Computed properties of Rb3LiI8 (Cm)

Rb3LiI8 was derived from CsBr2 (C2/m) by replacing 75% of the Cs by Rb in an ordered pattern, then replacing Br by I, then replacing Cs by Li.

How was it computed?
The DFT code relaxed the cell in PBEsol, with the DFT code's soft PAW datasets, plane waves to 420 eV, Gaussian smearing of 0.02 eV. That geometry also served for the hybrid HSE06.

Computing times, on virtual CPUs of a shared AMD EPYC server
Method | k-points | One run
PBEsol | 4×3×4 | 98 s on 1 CPU
r2SCAN | 4×3×4 | 59 s on 2 CPUs
DD-RSH-CAM+SOC | 2×2×2 | 3.3 min on 6 CPUs
HSE06 | 3×2×3 | 3 min on 2 CPUs
One run is the wall time to compute the 12-atom cell from scratch, at fixed geometry with those k-points, plus any analysis of its bands, orbitals and charges, which differs between methods. One run of DD-RSH-CAM+SOC leaves out the run for its permittivity. Semilocal runs correct the energies, forces and stresses of HSE06 for a coarse k-mesh, and a single run's time leaves them out.

An atom moved by 1.0 Å as the cell relaxed, so its bonds may not be those that it was built with. A machine-learned potential finds that this structure, once disturbed, distorts and gains at least 14 meV per atom. Spin-orbit coupling is left out of the properties listed below, though the crystal holds I. The formation energy's elemental references include the I2 molecule. The HSE06 k-mesh is coarse, which can put its gap about 0.05 eV off.

Where are the atoms?
The crystal is monoclinic (Cm). Its primitive cell in fractional coordinates:
a, b, c = 6.518, 8.467, 11.402 Å; α, β, γ = 115.06°, 106.61°, 90°
I 0.6908 0.8216 0.3817
I 0.1828 0.3963 0.3657
I 0.8082 0.645 0.6165
I 0.3476 0.2484 0.6952
I 0.5652 0.8741 0.1304
I 0.049 0.505 0.098
I 0.9363 0.5972 0.8727
I 0.4403 0.9284 0.8805
Rb 0.882 0.1192 0.764
Rb 0.602 0.3528 0.204
Rb 0.1698 0.9674 0.3397
Li 0.3258 0.5448 0.6517

What is known of its stability?
At 0 K, PBEsol finds it unstable, with imaginary vibration at the zone centre (down to 108i cm⁻¹).

What does the calculation predict?
Method | Band gap (eV) | Formation energy (eV/atom) | Volume per atom (Å³) | Harmonic-mean electron mass (m_e)
PBEsol | 1.30 | −1.139 | 45.08 | 0.585
HSE06 | 1.87 | n/a | n/a | n/a

In PBEsol the gap is nearly direct; the valence edge is mainly I p; the conduction edge is mainly I p. r2SCAN in a DFT program disagrees on the volume per atom, giving 49.66 Å³.